Relaxed structures: CdHg3Te4

Biaxial strain was applied to CdHg3Te4 in the (001) plane. Positive strain is tensile. Indices refer to the conventional cell of the ordered crystal (Pmn21). On the hexagonal axes of the simpler crystal in which Cd and Hg aren't told apart, (001) is of the type {0001}. The atoms and the rest of the lattice relaxed, so that the only stress is the imposed one.

CdHg3Te4 (Pmn21), relaxed in GAM (VASP):
{"group": "Pmn2_1", "cell": {"a": 9.603, "b": 8.307, "c": 7.899}, "sites": [["Cd", "2a", 0, 0.1668, 0.5013], ["Hg", "2a", 0, 0.8338, 0.001], ["Hg", "4b", 0.2498, 0.6662, 0.5009], ["Te", "2a", 0, 0.1674, 0.8735], ["Te", "2a", 0, 0.8347, 0.3754], ["Te", "4b", 0.2491, 0.3323, 0.3754]]}

CdHg3Te4 (Pmn21), -0.75% biaxial strain in the (001) plane, relaxed in r2SCAN (VASP):
{"group": "Pmn2_1", "cell": {"a": 9.217, "b": 7.973, "c": 7.667}, "sites": [["Cd", "2a", 0, 0.1667, 0.5017], ["Hg", "2a", 0, 0.8339, 0.0026], ["Hg", "4b", 0.25, 0.3337, 0.0027], ["Te", "2a", 0, 0.1673, 0.8727], ["Te", "2a", 0, 0.8335, 0.3738], ["Te", "4b", 0.2498, 0.3327, 0.3739]]}

CdHg3Te4 (Pmn21), -0.75% biaxial strain in the (001) plane, relaxed in PBEsol (VASP):
{"group": "Pmn2_1", "cell": {"a": 9.133, "b": 7.897, "c": 7.591}, "sites": [["Cd", "2a", 0, 0.1667, 0.5017], ["Hg", "2a", 0, 0.8341, 0.0025], ["Hg", "4b", 0.25, 0.6664, 0.5026], ["Te", "2a", 0, 0.1674, 0.8728], ["Te", "2a", 0, 0.8336, 0.3738], ["Te", "4b", 0.2499, 0.3327, 0.374]]}

CdHg3Te4 (Pmn21), -0.75% biaxial strain in the (001) plane, relaxed in GAM (VASP):
{"group": "Pmn2_1", "cell": {"a": 9.531, "b": 8.245, "c": 7.933}, "sites": [["Cd", "2a", 0, 0.1669, 0.5021], ["Hg", "2a", 0, 0.8337, 0.0019], ["Hg", "4b", 0.2498, 0.6663, 0.502], ["Te", "2a", 0, 0.1674, 0.8725], ["Te", "2a", 0, 0.8347, 0.3744], ["Te", "4b", 0.2491, 0.3324, 0.3745]]}

CdHg3Te4 (Pmn21), -1.5% biaxial strain in the (001) plane, relaxed in r2SCAN (VASP):
{"group": "Pmn2_1", "cell": {"a": 9.148, "b": 7.913, "c": 7.711}, "sites": [["Cd", "2a", 0, 0.1666, 0.5029], ["Hg", "2a", 0, 0.8341, 0.0042], ["Hg", "4b", 0.2499, 0.3337, 0.0042], ["Te", "2a", 0, 0.1673, 0.8711], ["Te", "2a", 0, 0.8335, 0.3723], ["Te", "4b", 0.2498, 0.3327, 0.3724]]}

CdHg3Te4 (Pmn21), -1.5% biaxial strain in the (001) plane, relaxed in PBEsol (VASP):
{"group": "Pmn2_1", "cell": {"a": 9.064, "b": 7.838, "c": 7.636}, "sites": [["Cd", "2a", 0, 0.1667, 0.503], ["Hg", "2a", 0, 0.8341, 0.004], ["Hg", "4b", 0.2499, 0.6664, 0.5041], ["Te", "2a", 0, 0.1675, 0.8713], ["Te", "2a", 0, 0.8336, 0.3723], ["Te", "4b", 0.2498, 0.3326, 0.3725]]}

CdHg3Te4 (Pmn21), -1.5% biaxial strain in the (001) plane, relaxed in GAM (VASP):
{"group": "Pmn2_1", "cell": {"a": 9.459, "b": 8.182, "c": 7.968}, "sites": [["Cd", "2a", 0, 0.1668, 0.5034], ["Hg", "2a", 0, 0.8337, 0.0029], ["Hg", "4b", 0.2497, 0.6663, 0.503], ["Te", "2a", 0, 0.1674, 0.8717], ["Te", "2a", 0, 0.8348, 0.3732], ["Te", "4b", 0.2491, 0.3324, 0.3734]]}

CdHg3Te4 (Pmn21), -2.25% biaxial strain in the (001) plane, relaxed in r2SCAN (VASP):
{"group": "Pmn2_1", "cell": {"a": 9.078, "b": 7.852, "c": 7.755}, "sites": [["Cd", "2a", 0, 0.1666, 0.504], ["Hg", "2a", 0, 0.8343, 0.0058], ["Hg", "4b", 0.2499, 0.3336, 0.0059], ["Te", "2a", 0, 0.1674, 0.8695], ["Te", "2a", 0, 0.8335, 0.3708], ["Te", "4b", 0.2499, 0.3327, 0.371]]}

CdHg3Te4 (Pmn21), -2.25% biaxial strain in the (001) plane, relaxed in PBEsol (VASP):
{"group": "Pmn2_1", "cell": {"a": 8.995, "b": 7.778, "c": 7.682}, "sites": [["Cd", "2a", 0, 0.1667, 0.5044], ["Hg", "2a", 0, 0.8343, 0.0056], ["Hg", "4b", 0.2499, 0.6663, 0.5057], ["Te", "2a", 0, 0.1676, 0.8698], ["Te", "2a", 0, 0.8337, 0.3708], ["Te", "4b", 0.2498, 0.3325, 0.3709]]}

CdHg3Te4 (Pmn21), -2.25% biaxial strain in the (001) plane, relaxed in GAM (VASP):
{"group": "Pmn2_1", "cell": {"a": 9.387, "b": 8.12, "c": 8.005}, "sites": [["Cd", "2a", 0, 0.1667, 0.5041], ["Hg", "2a", 0, 0.8338, 0.004], ["Hg", "4b", 0.2498, 0.6664, 0.5043], ["Te", "2a", 0, 0.1674, 0.8705], ["Te", "2a", 0, 0.8347, 0.3721], ["Te", "4b", 0.2491, 0.3324, 0.3723]]}

CdHg3Te4 (Pmn21), -2.25% biaxial strain in the (001) plane, other dimensions held, relaxed in r2SCAN (VASP):
{"group": "Pmn2_1", "cell": {"a": 9.078, "b": 7.852, "c": 7.625}, "sites": [["Cd", "2a", 0, 0.1665, 0.5026], ["Hg", "2a", 0, 0.8343, 0.0039], ["Hg", "4b", 0.2499, 0.3337, 0.0041], ["Te", "2a", 0, 0.1675, 0.8712], ["Te", "2a", 0, 0.8334, 0.3725], ["Te", "4b", 0.2498, 0.3326, 0.3728]]}

CdHg3Te4 (Pmn21), -2.25% biaxial strain in the (001) plane, other dimensions held, relaxed in PBEsol (VASP):
{"group": "Pmn2_1", "cell": {"a": 8.995, "b": 7.778, "c": 7.548}, "sites": [["Cd", "2a", 0, 0.1667, 0.5026], ["Hg", "2a", 0, 0.8344, 0.0038], ["Hg", "4b", 0.25, 0.6663, 0.504], ["Te", "2a", 0, 0.1677, 0.8712], ["Te", "2a", 0, 0.8336, 0.3726], ["Te", "4b", 0.2498, 0.3325, 0.3728]]}

CdHg3Te4 (Pmn21), -2.25% biaxial strain in the (001) plane, other dimensions held, relaxed in GAM (VASP):
{"group": "Pmn2_1", "cell": {"a": 9.387, "b": 8.12, "c": 7.899}, "sites": [["Cd", "2a", 0, 0.1667, 0.5033], ["Hg", "2a", 0, 0.8339, 0.0032], ["Hg", "4b", 0.2498, 0.6662, 0.5032], ["Te", "2a", 0, 0.1675, 0.8714], ["Te", "2a", 0, 0.8346, 0.3731], ["Te", "4b", 0.2492, 0.3323, 0.3732]]}
